Relaxed structures: KICl2

In KICl2, one I atom in 7 was replaced by Se, Br or Te. All runs used one cell of 28 atoms, in which the atoms and the lattice relaxed.

KICl2 (R-3m), relaxed in r2SCAN:
{"group": "R-3m", "cell": {"a": 4.983, "c": 23.33}, "sites": [["Cl", "6c", 0, 0, 0.3897], ["I", "3b", 0, 0, 0.5], ["K", "3a", 0, 0, 0]]}

KICl2 (R-3m), relaxed in r2SCAN+D3(BJ)-ATM:
{"group": "R-3m", "cell": {"a": 4.882, "c": 23.493}, "sites": [["Cl", "6c", 0, 0, 0.3906], ["I", "3b", 0, 0, 0.5], ["K", "3a", 0, 0, 0]]}

Se substituting for I in KICl2 (R-3m), 1 in 7, spin-polarized, relaxed in r2SCAN:
{"group": "R-3", "cell": {"a": 13.125, "c": 23.277}, "sites": [["Cl", "6c", 0, 0, 0.104], ["Cl", "18f", 0.0433, 0.8061, 0.5567], ["Cl", "18f", 0.048, 0.8126, 0.7778], ["I", "18f", 0.0459, 0.8092, 0.6673], ["K", "3b", 0, 0, 0.5], ["K", "18f", 0.0483, 0.8111, 0.1628], ["Se", "3a", 0, 0, 0]]}

Se substituting for I in KICl2 (R-3m), 1 in 7, spin-polarized, relaxed in PBEsol:
{"group": "R-3", "cell": {"a": 13.174, "c": 22.801}, "sites": [["Cl", "6c", 0, 0, 0.1054], ["Cl", "18f", 0.0447, 0.8069, 0.5548], ["Cl", "18f", 0.0485, 0.8111, 0.779], ["I", "18f", 0.0467, 0.809, 0.6669], ["K", "3b", 0, 0, 0.5], ["K", "18f", 0.0482, 0.8118, 0.1639], ["Se", "3a", 0, 0, 0]]}

Se substituting for I in KICl2 (R-3m), 1 in 7, spin-polarized, relaxed in r2SCAN+D3(BJ)-ATM:
{"group": "R-3", "cell": {"a": 12.856, "c": 23.43}, "sites": [["Cl", "6c", 0, 0, 0.103], ["Cl", "18f", 0.0406, 0.8045, 0.5581], ["Cl", "18f", 0.0477, 0.8149, 0.7774], ["I", "18f", 0.0445, 0.8095, 0.6679], ["K", "3b", 0, 0, 0.5], ["K", "18f", 0.0486, 0.8107, 0.1608], ["Se", "3a", 0, 0, 0]]}

Br substituting for I in KICl2 (R-3m), 1 in 7, relaxed in r2SCAN:
{"group": "R-3", "cell": {"a": 13.192, "c": 23.136}, "sites": [["Br", "3b", 0, 0, 0.5], ["Cl", "6c", 0, 0, 0.3957], ["Cl", "18f", 0.0429, 0.2365, 0.0565], ["Cl", "18f", 0.0457, 0.2313, 0.279], ["I", "18f", 0.0442, 0.2339, 0.1678], ["K", "3a", 0, 0, 0], ["K", "18f", 0.0471, 0.2384, 0.6611]]}

Br substituting for I in KICl2 (R-3m), 1 in 7, relaxed in PBEsol:
{"group": "R-3", "cell": {"a": 13.218, "c": 22.703}, "sites": [["Br", "3b", 0, 0, 0.5], ["Cl", "6c", 0, 0, 0.3944], ["Cl", "18f", 0.0442, 0.237, 0.0549], ["Cl", "18f", 0.0462, 0.2331, 0.2801], ["I", "18f", 0.0449, 0.2347, 0.1675], ["K", "3a", 0, 0, 0], ["K", "18f", 0.0472, 0.2379, 0.6622]]}

Br substituting for I in KICl2 (R-3m), 1 in 7, relaxed in r2SCAN+D3(BJ)-ATM:
{"group": "R-3", "cell": {"a": 12.895, "c": 23.303}, "sites": [["Br", "3b", 0, 0, 0.5], ["Cl", "6c", 0, 0, 0.3968], ["Cl", "18f", 0.0393, 0.2352, 0.0585], ["Cl", "18f", 0.0443, 0.2258, 0.2789], ["I", "18f", 0.0419, 0.2309, 0.1688], ["K", "3a", 0, 0, 0], ["K", "18f", 0.047, 0.2402, 0.6577]]}

Te substituting for I in KICl2 (R-3m), 1 in 7, spin-polarized, relaxed in r2SCAN:
{"group": "R-3", "cell": {"a": 13.099, "c": 23.487}, "sites": [["Cl", "6c", 0, 0, 0.3893], ["Cl", "18f", 0.0491, 0.2395, 0.0563], ["Cl", "18f", 0.0508, 0.2445, 0.2754], ["I", "18f", 0.0503, 0.2425, 0.1658], ["K", "3a", 0, 0, 0], ["K", "18f", 0.0488, 0.2362, 0.6694], ["Te", "3b", 0, 0, 0.5]]}

Te substituting for I in KICl2 (R-3m), 1 in 7, spin-polarized, relaxed in PBEsol:
{"group": "R-3", "cell": {"a": 13.133, "c": 23.035}, "sites": [["Cl", "6c", 0, 0, 0.388], ["Cl", "18f", 0.0489, 0.2396, 0.0549], ["Cl", "18f", 0.0505, 0.2438, 0.2768], ["I", "18f", 0.0503, 0.2425, 0.1658], ["K", "3a", 0, 0, 0], ["K", "18f", 0.0487, 0.2363, 0.6691], ["Te", "3b", 0, 0, 0.5]]}

Te substituting for I in KICl2 (R-3m), 1 in 7, spin-polarized, relaxed in r2SCAN+D3(BJ)-ATM:
{"group": "R-3", "cell": {"a": 12.824, "c": 23.663}, "sites": [["Cl", "6c", 0, 0, 0.3902], ["Cl", "18f", 0.0502, 0.24, 0.0571], ["Cl", "18f", 0.0514, 0.2464, 0.2741], ["I", "18f", 0.0512, 0.2436, 0.1656], ["K", "3a", 0, 0, 0], ["K", "18f", 0.049, 0.2359, 0.6703], ["Te", "3b", 0, 0, 0.5]]}
